Relaxed structures: InAlO3

Films of InAlO3 with (11-20) faces were cut to different thicknesses. Each has the bulk's composition, and bare surfaces. Indices refer to the conventional cell of the ordered crystal (R3c). The in-plane lattice was held at the bulk's, and all atoms relaxed.

The (11-20) surface of InAlO3 (R3c), 5.2 Å film, relaxed in PBEsol (VASP):
20
Lattice="7.4252 0 0 -0.2801 5.3412 0 0 0 17.6945" pbc="T T F"
O 4.577 2.796 6.676
O 0.514 4.656 6.851
O 2.955 0.719 7.024
In 2.763 3.943 7.214
In 6.326 3.63 7.597
Al 4.587 1.281 7.708
Al 1.22 0.841 7.781
O 6.703 1.4 7.895
O 1.606 2.583 8.351
O 4.474 4.857 8.363
O 4.614 2.187 9.332
O 1.466 5.254 9.344
O 6.563 4.071 9.799
Al 1.08 3.512 9.913
Al 4.447 3.951 9.987
In 6.466 0.959 10.098
In 2.903 1.273 10.48
O 2.815 3.389 10.67
O 0.654 1.985 10.843
O 4.717 0.125 11.019

The (11-20) surface of InAlO3 (R3c), 7.7 Å film, relaxed in PBEsol (VASP):
30
Lattice="7.4252 0 0 -0.2801 5.3412 0 0 0 20.2697" pbc="T T F"
O 4.556 2.744 6.636
O 0.502 4.636 6.757
O 2.949 0.642 7.012
In 2.77 3.881 7.305
In 6.306 3.638 7.458
Al 4.579 1.205 7.645
Al 1.177 0.833 7.681
O 6.66 1.375 7.813
O 1.623 2.539 8.424
O 4.506 4.802 8.388
O 1.535 0.029 9.277
O 4.443 2.104 9.256
O 6.581 3.661 9.634
In 6.435 1.442 9.999
Al 4.676 3.858 10.056
Al 0.963 3.858 10.213
In 2.722 1.442 10.271
O 2.868 3.661 10.636
O 5.248 0.029 10.993
O 0.73 2.104 11.014
O 5.335 2.539 11.846
O 0.793 4.802 11.882
O 2.947 1.375 12.456
Al 4.889 0.833 12.589
Al 0.867 1.205 12.625
In 2.594 3.638 12.812
In 6.483 3.881 12.965
O 6.661 0.642 13.257
O 4.215 4.636 13.513
O 0.844 2.744 13.634

The (11-20) surface of InAlO3 (R3c), 10.3 Å film, relaxed in PBEsol (VASP):
40
Lattice="7.4252 0 0 -0.2801 5.3412 0 0 0 22.845" pbc="T T F"
O 4.533 2.736 6.648
O 0.491 4.605 6.722
O 2.941 0.629 7.042
In 2.778 3.874 7.337
In 6.286 3.627 7.447
Al 1.136 0.801 7.654
Al 4.587 1.188 7.664
O 6.645 1.345 7.79
O 1.595 2.533 8.438
O 4.5 4.793 8.449
O 1.458 0.007 9.251
O 4.445 2.071 9.264
O 6.576 3.601 9.585
In 6.464 1.39 10.014
Al 4.717 3.831 10.137
In 2.679 1.446 10.176
Al 0.916 3.802 10.153
O 2.851 3.695 10.617
O 0.745 2.087 11.054
O 5.388 0.008 11.154
O 5.248 2.679 11.691
O 0.605 4.758 11.791
O 2.991 1.024 12.228
Al 1.057 1.132 12.692
Al 4.857 1.16 12.708
In 2.539 4.117 12.669
In 6.324 4.06 12.831
O 6.716 0.931 13.26
O 1.318 2.678 13.594
O 4.305 4.741 13.581
O 4.64 2.123 14.396
O 1.455 5.204 14.407
O 6.505 4.016 15.055
Al 0.996 3.471 15.191
Al 4.447 3.858 15.181
In 6.426 0.957 15.398
In 2.918 1.204 15.508
O 2.801 3.3 15.803
O 0.631 1.934 16.123
O 4.673 0.066 16.197
